Relaxed structures: Mg15Sb

One point defect at a time was put into Mg15Sb: Sb-on-Mg antisite (site 2 of 5); Mg vacancy (site 5 of 5). The perfect cell has 48 atoms. Its lattice was held, and the atoms relaxed.

A neutral Sb-on-Mg antisite (site 2 of 5) in Mg15Sb (P-6m2), 48-atom cell, relaxed in r2SCAN:
{"group": "P31m", "cell": {"a": 11.039, "c": 10.279}, "sites": [["Mg", "1a", 0, 0, 0.7537], ["Mg", "2b", "1/3", "2/3", 0.2474], ["Mg", "2b", "1/3", "2/3", 0.7516], ["Mg", "3c", 0, 0.167, 0.9998], ["Mg", "3c", 0, 0.167, 0.5044], ["Mg", "3c", 0, 0.4961, 0.249], ["Mg", "3c", 0, 0.4979, 0.75], ["Mg", "3c", 0, 0.6646, 0.9989], ["Mg", "6d", 0.1657, 0.4982, 0.9997], ["Mg", "6d", 0.1662, 0.3341, 0.7505], ["Mg", "6d", 0.1665, 0.8315, 0.2487], ["Mg", "6d", 0.1681, 0.5015, 0.4996], ["Sb", "1a", 0, 0, 0.2577], ["Sb", "3c", 0, 0.6682, 0.4976]]}

A neutral Sb-on-Mg antisite (site 2 of 5) in Mg15Sb (P-6m2), 48-atom cell, relaxed in PBEsol:
{"group": "P31m", "cell": {"a": 11.028, "c": 10.262}, "sites": [["Mg", "1a", 0, 0, 0.7533], ["Mg", "2b", "1/3", "2/3", 0.2481], ["Mg", "2b", "1/3", "2/3", 0.7512], ["Mg", "3c", 0, 0.1668, 0.5039], ["Mg", "3c", 0, 0.1669, 0.9998], ["Mg", "3c", 0, 0.4962, 0.2492], ["Mg", "3c", 0, 0.4982, 0.7499], ["Mg", "3c", 0, 0.6648, 0.9989], ["Mg", "6d", 0.166, 0.4987, 0.9998], ["Mg", "6d", 0.1661, 0.8314, 0.2489], ["Mg", "6d", 0.1663, 0.3342, 0.7504], ["Mg", "6d", 0.1681, 0.5015, 0.4997], ["Sb", "1a", 0, 0, 0.2576], ["Sb", "3c", 0, 0.6681, 0.4978]]}

A neutral Mg vacancy (site 5 of 5) in Mg15Sb (P-6m2), 48-atom cell, relaxed in r2SCAN:
47
Lattice="0 0 -10.2794 9.5598 -5.5194 0 0 -11.0387 0" pbc="T T T"
Mg 4.786 -13.789 -10.276
Mg 7.947 -13.793 -10.274
Mg 0.004 -11.031 -10.272
Mg 9.545 -11.024 -10.274
Mg 7.962 -8.289 -10.276
Mg 3.182 -5.527 -10.272
Mg 3.209 -11.02 -10.247
Mg 4.775 -8.308 -10.247
Mg 7.946 -15.621 -7.706
Mg 6.347 -12.857 -7.701
Mg 9.558 -12.877 -7.725
Mg 1.641 -10.115 -7.703
Mg 7.935 -10.107 -7.701
Mg 3.207 -7.403 -7.703
Mg 6.365 -7.352 -7.731
Mg 9.554 -7.373 -7.707
Mg 1.568 -4.591 -7.706
Mg 4.789 -4.588 -7.707
Mg 3.177 -1.836 -7.731
Mg 3.249 -11.041 -5.197
Sb 6.386 -11.046 -5.181
Mg 4.813 -8.332 -5.197
Mg 4.768 -13.789 -5.139
Mg 7.985 -13.791 -5.135
Mg 1.605 -8.286 -5.149
Mg 7.952 -8.273 -5.139
Mg 6.358 -5.551 -5.141
Mg 0.003 -5.539 -5.135
Sb 3.174 -5.51 -5.114
Sb 9.545 -5.513 -5.114
Mg 1.613 -2.731 -5.141
Mg 3.185 -12.861 -2.554
Mg 6.376 -12.88 -2.58
Mg 1.623 -10.124 -2.58
Mg 4.766 -10.111 -2.565
Mg 7.97 -10.121 -2.58
Mg 3.205 -7.382 -2.58
Mg 6.358 -7.367 -2.554
Mg 9.548 -7.381 -2.563
Mg 1.575 -4.586 -2.564
Mg 4.793 -4.578 -2.563
Mg 7.945 -4.59 -2.564
Mg 0.016 -7.368 -2.548
Mg 6.359 -11.031 -0.014
Mg 1.608 -8.288 -0.001
Mg 6.37 -5.507 -0.002
Mg 1.581 -2.763 -0.002

A neutral Mg vacancy (site 5 of 5) in Mg15Sb (P-6m2), 48-atom cell, relaxed in PBEsol:
47
Lattice="0 0 -10.2617 9.5503 -5.5138 0 0 -11.0277 0" pbc="T T T"
Mg 4.779 -13.776 -10.26
Mg 7.942 -13.779 -10.255
Mg 0.005 -11.02 -10.257
Mg 9.537 -11.017 -10.255
Mg 7.953 -8.278 -10.26
Mg 3.179 -5.522 -10.257
Mg 3.209 -11.011 -10.225
Mg 4.773 -8.301 -10.225
Mg 7.938 -15.604 -7.693
Mg 3.178 -12.859 -7.714
Mg 9.546 -12.863 -7.707
Mg 6.335 -12.836 -7.684
Mg 1.642 -10.103 -7.691
Mg 7.917 -10.095 -7.684
Mg 3.204 -7.399 -7.691
Mg 6.359 -7.35 -7.714
Mg 9.547 -7.365 -7.694
Mg 1.566 -4.586 -7.693
Mg 4.784 -4.585 -7.694
Mg 3.25 -11.029 -5.192
Sb 6.379 -11.035 -5.163
Mg 4.809 -8.327 -5.192
Mg 7.974 -13.777 -5.126
Mg 1.601 -8.276 -5.14
Mg 7.947 -8.264 -5.129
Mg 0.001 -5.531 -5.126
Sb 3.168 -5.506 -5.113
Mg 6.352 -5.546 -5.132
Sb 9.536 -5.505 -5.113
Mg 4.764 -2.75 -5.129
Mg 1.612 -2.728 -5.132
Mg 6.37 -12.867 -2.573
Mg 3.183 -12.849 -2.553
Mg 1.621 -10.114 -2.577
Mg 4.763 -10.102 -2.558
Mg 7.961 -10.111 -2.573
Mg 3.203 -7.374 -2.577
Mg 6.352 -7.359 -2.553
Mg 9.54 -7.372 -2.561
Mg 1.574 -4.582 -2.561
Mg 4.788 -4.576 -2.561
Mg 7.939 -4.586 -2.561
Mg 0.015 -7.361 -2.548
Mg 6.35 -11.018 -0.004
Mg 1.602 -8.277 -0.001
Mg 6.364 -5.505 -0.001
Mg 1.583 -2.759 -0.001
